Relaxed structures: Cs2CrCl4

In Cs2CrCl4, every Cr atom was replaced by Ca, Fe or Cu. Each began in the structure of Cs2CrCl4, and the atoms and the lattice relaxed within its symmetry.

Cs2CaCl4 (I4/mmm), relaxed in PBEsol (GPAW):
{"group": "I4/mmm", "cell": {"a": 5.325, "c": 17.023}, "sites": [["Ca", "2a", 0, 0, 0], ["Cl", "4c", 0, 0.5, 0], ["Cl", "4e", 0, 0, 0.1585], ["Cs", "4e", 0, 0, 0.3571]]}

Cs2CaCl4 (I4/mmm), held on the lattice of Cs2CrCl4, relaxed in PBEsol (GPAW):
{"group": "I4/mmm", "cell": {"a": 5.029, "c": 16.453}, "sites": [["Ca", "2a", 0, 0, 0], ["Cl", "4c", 0, 0.5, 0], ["Cl", "4e", 0, 0, 0.1618], ["Cs", "4e", 0, 0, 0.3559]]}
